Relaxed structures: Sr2FeO4

The outermost plane of Sr on both faces of a (001) film of Sr2FeO4 was replaced by Mg, Cd or Pb. The film has 14 atoms in its cell. They relaxed, at the in-plane lattice that an earlier step gave it.

A (001) film of Sr2FeO4, about 12 Å thick (on the ordered crystal's own axes), spin-polarized, relaxed in PBE (GPAW):
14
Lattice="3.868 0 0 0 3.868 0 0 0 23.0879" pbc="T T F"
O 1.934 1.934 6.495
Sr 0 0 6.691
O 1.934 0 8.412
O 0 1.934 8.412
Fe 1.934 1.934 8.409
Sr 0 0 10.203
O 1.934 1.934 10.367
O 0 0 12.721
Sr 1.934 1.934 12.885
Fe 0 0 14.679
O 1.934 0 14.676
O 0 1.934 14.676
Sr 1.934 1.934 16.397
O 0 0 16.593

A (001) film of Sr2FeO4, about 12 Å thick (on the ordered crystal's own axes), with Mg for the outermost Sr, spin-polarized, relaxed in PBE (GPAW):
14
Lattice="3.868 0 0 0 3.868 0 0 0 23.0684" pbc="T T F"
O 1.934 1.934 6.541
Mg 0 0 7.203
O 1.934 0 8.307
O 0 1.934 8.307
Fe 1.934 1.934 8.318
Sr 0 0 10.246
O 1.934 1.934 10.344
O 0 0 12.724
Sr 1.934 1.934 12.823
Fe 0 0 14.751
O 1.934 0 14.762
O 0 1.934 14.762
Mg 1.934 1.934 15.865
O 0 0 16.528

A (001) film of Sr2FeO4, about 12 Å thick (on the ordered crystal's own axes), with Cd for the outermost Sr, spin-polarized, relaxed in PBE (GPAW):
14
Lattice="3.868 0 0 0 3.868 0 0 0 23.0684" pbc="T T F"
O 1.934 1.934 6.544
Cd 0 0 6.83
O 1.934 0 8.402
O 0 1.934 8.402
Fe 1.934 1.934 8.403
Sr 0 0 10.192
O 1.934 1.934 10.364
O 0 0 12.704
Sr 1.934 1.934 12.877
Fe 0 0 14.666
O 1.934 0 14.667
O 0 1.934 14.667
Cd 1.934 1.934 16.239
O 0 0 16.524

A (001) film of Sr2FeO4, about 12 Å thick (on the ordered crystal's own axes), with Pb for the outermost Sr, spin-polarized, relaxed in PBE (GPAW):
14
Lattice="3.868 0 0 0 3.868 0 0 0 23.0684" pbc="T T F"
Pb 0 0 6.625
O 1.934 1.934 6.565
O 1.934 0 8.391
O 0 1.934 8.391
Fe 1.934 1.934 8.415
Sr 0 0 10.189
O 1.934 1.934 10.367
O 0 0 12.702
Sr 1.934 1.934 12.879
Fe 0 0 14.653
O 1.934 0 14.677
O 0 1.934 14.677
Pb 1.934 1.934 16.443
O 0 0 16.503
